Relaxed structures: Si2CGe

One point defect at a time was put into Si2CGe: Ge-on-C antisite; Si vacancy (4-fold site). The perfect cell has 36 atoms. Its lattice was held, and the atoms relaxed.

Si2CGe (P3m1), relaxed in PBEsol (CP2K):
{"group": "P3m1", "cell": {"a": 3.434, "c": 5.986}, "sites": [["C", "1a", 0, 0, 0.4988], ["Ge", "1b", "1/3", "2/3", 0.9869], ["Si", "1a", 0, 0, 0.1792], ["Si", "1b", "1/3", "2/3", 0.5851]]}

A neutral Ge-on-C antisite in Si2CGe (P3m1), 36-atom cell, relaxed in PBE (GPAW):
{"group": "R3m", "cell": {"a": 10.406, "c": 17.926}, "sites": [["C", "3a", 0, 0, 0.1632], ["C", "3a", 0, 0, 0.4997], ["C", "18c", 0.0102, 0.3388, 0.1666], ["Ge", "3a", 0, 0, 0.8376], ["Ge", "9b", 0.218, 0.4361, 0.3258], ["Ge", "9b", 0.2181, 0.4363, 0.6671], ["Ge", "9b", 0.2222, 0.4444, 0.9953], ["Si", "3a", 0, 0, 0.0549], ["Si", "3a", 0, 0, 0.3919], ["Si", "3a", 0, 0, 0.7083], ["Si", "9b", 0.2038, 0.4076, 0.5345], ["Si", "9b", 0.2202, 0.1101, 0.1941], ["Si", "9b", 0.2219, 0.4438, 0.1941], ["Si", "18c", 0.0023, 0.331, 0.3937]]}

A neutral Ge-on-C antisite in Si2CGe (P3m1), 36-atom cell, relaxed in PBEsol (CP2K):
{"group": "R3m", "cell": {"a": 10.302, "c": 17.959}, "sites": [["C", "3a", 0, 0, 0.1635], ["C", "3a", 0, 0, 0.4997], ["C", "18c", 0.0097, 0.3378, 0.1667], ["Ge", "3a", 0, 0, 0.8379], ["Ge", "9b", 0.2178, 0.4356, 0.3248], ["Ge", "9b", 0.2181, 0.4361, 0.6667], ["Ge", "9b", 0.2221, 0.4442, 0.9945], ["Si", "3a", 0, 0, 0.056], ["Si", "3a", 0, 0, 0.3928], ["Si", "3a", 0, 0, 0.709], ["Si", "9b", 0.2033, 0.4065, 0.5344], ["Si", "9b", 0.2202, 0.1101, 0.1937], ["Si", "9b", 0.2219, 0.4439, 0.1935], ["Si", "18c", 0.0024, 0.3385, 0.0613]]}

A neutral Si vacancy (4-fold site) in Si2CGe (P3m1), 36-atom cell, relaxed in PBE (GPAW):
{"group": "R3m", "cell": {"a": 10.406, "c": 17.926}, "sites": [["C", "3a", 0, 0, 0.1664], ["C", "3a", 0, 0, 0.4957], ["C", "3a", 0, 0, 0.8409], ["C", "18c", 0.0007, 0.3311, 0.832], ["Ge", "9b", 0.1727, 0.0863, 0.6647], ["Ge", "9b", 0.2203, 0.4407, 0.9964], ["Ge", "9b", 0.2213, 0.4426, 0.6632], ["Si", "3a", 0, 0, 0.0594], ["Si", "3a", 0, 0, 0.3891], ["Si", "9b", 0.2115, 0.1058, 0.8617], ["Si", "9b", 0.221, 0.4421, 0.8615], ["Si", "9b", 0.2214, 0.1107, 0.5299], ["Si", "18c", 0.0128, 0.3427, 0.3914]]}

A neutral Si vacancy (4-fold site) in Si2CGe (P3m1), 36-atom cell, relaxed in PBEsol (CP2K):
{"group": "R3m", "cell": {"a": 10.302, "c": 17.959}, "sites": [["C", "3a", 0, 0, 0.1667], ["C", "3a", 0, 0, 0.496], ["C", "3a", 0, 0, 0.8405], ["C", "18c", 0.0005, 0.3311, 0.8321], ["Ge", "9b", 0.173, 0.0865, 0.6643], ["Ge", "9b", 0.2201, 0.4402, 0.996], ["Ge", "9b", 0.2213, 0.4427, 0.6626], ["Si", "3a", 0, 0, 0.0602], ["Si", "3a", 0, 0, 0.39], ["Si", "9b", 0.212, 0.106, 0.861], ["Si", "9b", 0.2211, 0.4422, 0.8614], ["Si", "9b", 0.222, 0.111, 0.5298], ["Si", "18c", 0.0131, 0.3425, 0.3922]]}
